Relaxed structures: InGaAsSb

A uniaxial stress strained InGaAsSb along [11-20]. Positive strain is tensile. Indices refer to the conventional cell of the ordered crystal (R3m). The atoms and the rest of the lattice relaxed, so that the only stress is the imposed one.

InGaAsSb (R3m), -0.75% uniaxial strain along [11-20], relaxed in PBEsol:
{"group": "Cm", "cell": {"a": 7.494, "b": 4.282, "c": 7.484, "beta": 109.68}, "sites": [["As", "2a", 0.1211, 0, 0.3616], ["Ga", "2a", 0.004, 0, 0.0138], ["In", "2a", 0.4954, 0, 0.4871], ["Sb", "2a", 0.1295, 0.5, 0.8875]]}

InGaAsSb (R3m), +0.75% uniaxial strain along [11-20], relaxed in PBEsol:
{"group": "Cm", "cell": {"a": 7.452, "b": 4.347, "c": 7.447, "beta": 109.29}, "sites": [["As", "2a", 0.3798, 0.5, 0.6379], ["Ga", "2a", 0.495, 0.5, 0.9867], ["In", "2a", 0.0041, 0.5, 0.5135], ["Sb", "2a", 0.371, 0, 0.1119]]}

InGaAsSb (R3m), +1.5% uniaxial strain along [11-20], relaxed in PBEsol:
{"group": "Cm", "cell": {"a": 7.433, "b": 4.379, "c": 7.428, "beta": 109.1}, "sites": [["As", "2a", 0.3802, 0.5, 0.6376], ["Ga", "2a", 0.4948, 0.5, 0.987], ["In", "2a", 0.0038, 0.5, 0.5138], ["Sb", "2a", 0.3713, 0, 0.1116]]}

InGaAsSb (R3m), +1.5% uniaxial strain along [11-20], other dimensions held, relaxed in PBEsol:
{"group": "Cm", "cell": {"a": 7.473, "b": 4.379, "c": 7.466, "beta": 109.49}, "sites": [["As", "2a", 0.3799, 0.5, 0.6376], ["Ga", "2a", 0.495, 0.5, 0.9869], ["In", "2a", 0.0037, 0.5, 0.5139], ["Sb", "2a", 0.3714, 0, 0.1116]]}
